Relaxed structures: ZrMnRh2

One point defect at a time was put into ZrMnRh2: Zr vacancy; Rh-on-Zr antisite; Mn-on-Rh antisite. The perfect cell has 32 atoms. Its lattice was held, and the atoms relaxed.

ZrMnRh2 (Fm-3m), spin-polarized, relaxed in r2SCAN:
{"group": "Fm-3m", "cell": {"a": 6.335}, "sites": [["Mn", "4b", 0, 0, 0.5], ["Rh", "8c", 0.25, 0.25, 0.25], ["Zr", "4a", 0, 0, 0]]}

ZrMnRh2 (Fm-3m), spin-polarized, relaxed in r2SCAN+rVV10:
{"group": "Fm-3m", "cell": {"a": 6.313}, "sites": [["Mn", "4b", 0, 0, 0.5], ["Rh", "8c", 0.25, 0.25, 0.25], ["Zr", "4a", 0, 0, 0]]}

A neutral Zr vacancy in ZrMnRh2 (Fm-3m), 32-atom cell, spin-polarized, relaxed in r2SCAN:
{"group": "Fm-3m", "cell": {"a": 12.669}, "sites": [["Mn", "8c", 0.25, 0.25, 0.25], ["Mn", "24e", 0, 0, 0.2441], ["Rh", "32f", 0.1242, 0.1242, 0.3758], ["Rh", "32f", 0.1242, 0.1242, 0.1242], ["Zr", "4b", 0, 0, 0.5], ["Zr", "24d", 0, 0.25, 0.25]]}

A neutral Zr vacancy in ZrMnRh2 (Fm-3m), 32-atom cell, spin-polarized, relaxed in PBEsol:
{"group": "Fm-3m", "cell": {"a": 12.537}, "sites": [["Mn", "8c", 0.25, 0.25, 0.25], ["Mn", "24e", 0, 0, 0.2451], ["Rh", "32f", 0.1223, 0.1223, 0.1223], ["Rh", "32f", 0.1243, 0.1243, 0.3757], ["Zr", "4b", 0, 0, 0.5], ["Zr", "24d", 0, 0.25, 0.25]]}

A neutral Zr vacancy in ZrMnRh2 (Fm-3m), 32-atom cell, spin-polarized, relaxed in r2SCAN+rVV10:
{"group": "Fm-3m", "cell": {"a": 12.626}, "sites": [["Mn", "8c", 0.25, 0.25, 0.25], ["Mn", "24e", 0, 0, 0.2442], ["Rh", "32f", 0.1239, 0.1239, 0.1239], ["Rh", "32f", 0.1242, 0.1242, 0.3758], ["Zr", "4b", 0, 0, 0.5], ["Zr", "24d", 0, 0.25, 0.25]]}

A neutral Rh-on-Zr antisite in ZrMnRh2 (Fm-3m), 32-atom cell, spin-polarized, relaxed in r2SCAN:
{"group": "Fm-3m", "cell": {"a": 12.669}, "sites": [["Mn", "8c", 0.25, 0.25, 0.25], ["Mn", "24e", 0, 0, 0.2442], ["Rh", "4a", 0, 0, 0], ["Rh", "32f", 0.1245, 0.1245, 0.1245], ["Rh", "32f", 0.1247, 0.1247, 0.3753], ["Zr", "4b", 0, 0, 0.5], ["Zr", "24d", 0, 0.25, 0.25]]}

A neutral Rh-on-Zr antisite in ZrMnRh2 (Fm-3m), 32-atom cell, spin-polarized, relaxed in PBEsol:
{"group": "Fm-3m", "cell": {"a": 12.537}, "sites": [["Mn", "8c", 0.25, 0.25, 0.25], ["Mn", "24e", 0, 0, 0.2421], ["Rh", "4a", 0, 0, 0], ["Rh", "32f", 0.1244, 0.1244, 0.3756], ["Rh", "32f", 0.1257, 0.1257, 0.1257], ["Zr", "4b", 0, 0, 0.5], ["Zr", "24d", 0, 0.25, 0.25]]}

A neutral Rh-on-Zr antisite in ZrMnRh2 (Fm-3m), 32-atom cell, spin-polarized, relaxed in r2SCAN+rVV10:
{"group": "Fm-3m", "cell": {"a": 12.626}, "sites": [["Mn", "8c", 0.25, 0.25, 0.25], ["Mn", "24e", 0, 0, 0.2443], ["Rh", "4a", 0, 0, 0], ["Rh", "32f", 0.1245, 0.1245, 0.1245], ["Rh", "32f", 0.1247, 0.1247, 0.3753], ["Zr", "4b", 0, 0, 0.5], ["Zr", "24d", 0, 0.25, 0.25]]}

A neutral Mn-on-Rh antisite in ZrMnRh2 (Fm-3m), 32-atom cell, spin-polarized, relaxed in r2SCAN:
{"group": "F-43m", "cell": {"a": 12.669}, "sites": [["Mn", "4a", 0, 0, 0], ["Mn", "16e", 0.1241, 0.1241, 0.3759], ["Mn", "16e", 0.1258, 0.1258, 0.8742], ["Rh", "4b", 0, 0, 0.5], ["Rh", "4c", 0.25, 0.25, 0.25], ["Rh", "4d", 0.25, 0.25, 0.75], ["Rh", "24f", 0, 0, 0.2481], ["Rh", "24g", 0.0003, 0.25, 0.75], ["Zr", "16e", 0.125, 0.125, 0.625], ["Zr", "16e", 0.1267, 0.1267, 0.1267]]}

A neutral Mn-on-Rh antisite in ZrMnRh2 (Fm-3m), 32-atom cell, spin-polarized, relaxed in PBEsol:
{"group": "F-43m", "cell": {"a": 12.537}, "sites": [["Mn", "4a", 0, 0, 0], ["Mn", "16e", 0.1227, 0.1227, 0.8773], ["Mn", "16e", 0.1253, 0.1253, 0.3747], ["Rh", "4b", 0, 0, 0.5], ["Rh", "4c", 0.25, 0.25, 0.25], ["Rh", "4d", 0.25, 0.25, 0.75], ["Rh", "24f", 0, 0, 0.2506], ["Rh", "24g", 0.0002, 0.25, 0.75], ["Zr", "16e", 0.123, 0.123, 0.123], ["Zr", "16e", 0.1255, 0.1255, 0.6255]]}

A neutral Mn-on-Rh antisite in ZrMnRh2 (Fm-3m), 32-atom cell, spin-polarized, relaxed in r2SCAN+rVV10:
{"group": "F-43m", "cell": {"a": 12.626}, "sites": [["Mn", "4a", 0, 0, 0], ["Mn", "16e", 0.1242, 0.1242, 0.3758], ["Mn", "16e", 0.1257, 0.1257, 0.8743], ["Rh", "4b", 0, 0, 0.5], ["Rh", "4c", 0.25, 0.25, 0.25], ["Rh", "4d", 0.25, 0.25, 0.75], ["Rh", "24f", 0, 0, 0.2484], ["Rh", "24g", 0.0003, 0.25, 0.75], ["Zr", "16e", 0.125, 0.125, 0.625], ["Zr", "16e", 0.1264, 0.1264, 0.1264]]}
